Relaxed structures: Ta4InC2As

In Ta4InC2As, every In atom was replaced by Mg or Sn. Each began in the structure of Ta4InC2As, and the atoms and the lattice relaxed within its symmetry.

Ta4InC2As (P-6m2), relaxed in PBEsol (our DFT code):
{"group": "P-6m2", "cell": {"a": 3.218, "c": 13.055}, "sites": [["As", "1b", 0, 0, 0.5], ["C", "2h", "1/3", "2/3", 0.2667], ["In", "1e", "2/3", "1/3", 0], ["Ta", "2g", 0, 0, 0.1803], ["Ta", "2i", "2/3", "1/3", 0.3575]]}

Ta4InC2As (P-6m2), relaxed in MS-B86bl (VASP):
{"group": "P-6m2", "cell": {"a": 3.23, "c": 13.111}, "sites": [["As", "1b", 0, 0, 0.5], ["C", "2h", "1/3", "2/3", 0.2669], ["In", "1e", "2/3", "1/3", 0], ["Ta", "2g", 0, 0, 0.1809], ["Ta", "2i", "2/3", "1/3", 0.3576]]}

Ta4InC2As (P-6m2), relaxed in r2SCAN+SOC (our DFT code):
{"group": "P-6m2", "cell": {"a": 3.254, "c": 13.004}, "sites": [["As", "1b", 0, 0, 0.5], ["C", "2h", "1/3", "2/3", 0.2672], ["In", "1e", "2/3", "1/3", 0], ["Ta", "2g", 0, 0, 0.1817], ["Ta", "2i", "2/3", "1/3", 0.3578]]}

Ta4InC2As (P-6m2), relaxed in HSE06 (our DFT code):
{"group": "P-6m2", "cell": {"a": 3.231, "c": 13.085}, "sites": [["As", "1b", 0, 0, 0.5], ["C", "2h", "1/3", "2/3", 0.2674], ["In", "1e", "2/3", "1/3", 0], ["Ta", "2g", 0, 0, 0.1815], ["Ta", "2i", "2/3", "1/3", 0.358]]}

Ta4MgC2As (P-6m2), relaxed in PBEsol (our DFT code):
{"group": "P-6m2", "cell": {"a": 3.202, "c": 13.283}, "sites": [["As", "1b", 0, 0, 0.5], ["C", "2h", "1/3", "2/3", 0.2696], ["Mg", "1e", "2/3", "1/3", 0], ["Ta", "2g", 0, 0, 0.1853], ["Ta", "2i", "2/3", "1/3", 0.3603]]}

Ta4MgC2As (P-6m2), relaxed in r2SCAN+SOC (our DFT code):
{"group": "P-6m2", "cell": {"a": 3.229, "c": 13.282}, "sites": [["As", "1b", 0, 0, 0.5], ["C", "2h", "1/3", "2/3", 0.2704], ["Mg", "1e", "2/3", "1/3", 0], ["Ta", "2g", 0, 0, 0.1864], ["Ta", "2i", "2/3", "1/3", 0.3609]]}

Ta4MgC2As (P-6m2), relaxed in HSE06 (our DFT code):
{"group": "P-6m2", "cell": {"a": 3.225, "c": 13.242}, "sites": [["As", "1b", 0, 0, 0.5], ["C", "2h", "1/3", "2/3", 0.2707], ["Mg", "1e", "2/3", "1/3", 0], ["Ta", "2g", 0, 0, 0.187], ["Ta", "2i", "2/3", "1/3", 0.3613]]}

Ta4SnC2As (P-6m2), relaxed in PBEsol (our DFT code):
{"group": "P-6m2", "cell": {"a": 3.254, "c": 12.798}, "sites": [["As", "1b", 0, 0, 0.5], ["C", "2h", "1/3", "2/3", 0.2647], ["Sn", "1e", "2/3", "1/3", 0], ["Ta", "2g", 0, 0, 0.1782], ["Ta", "2i", "2/3", "1/3", 0.3554]]}

Ta4SnC2As (P-6m2), relaxed in MS-B86bl (VASP):
{"group": "P-6m2", "cell": {"a": 3.264, "c": 12.845}, "sites": [["As", "1b", 0, 0, 0.5], ["C", "2h", "1/3", "2/3", 0.2648], ["Sn", "1e", "2/3", "1/3", 0], ["Ta", "2g", 0, 0, 0.1786], ["Ta", "2i", "2/3", "1/3", 0.3553]]}

Ta4SnC2As (P-6m2), relaxed in r2SCAN+SOC (our DFT code):
{"group": "P-6m2", "cell": {"a": 3.3, "c": 12.682}, "sites": [["As", "1b", 0, 0, 0.5], ["C", "2h", "1/3", "2/3", 0.2646], ["Sn", "1e", "2/3", "1/3", 0], ["Ta", "2g", 0, 0, 0.1793], ["Ta", "2i", "2/3", "1/3", 0.3549]]}

Ta4SnC2As (P-6m2), relaxed in HSE06 (our DFT code):
{"group": "P-6m2", "cell": {"a": 3.292, "c": 12.658}, "sites": [["As", "1b", 0, 0, 0.5], ["C", "2h", "1/3", "2/3", 0.2645], ["Sn", "1e", "2/3", "1/3", 0], ["Ta", "2g", 0, 0, 0.1794], ["Ta", "2i", "2/3", "1/3", 0.355]]}
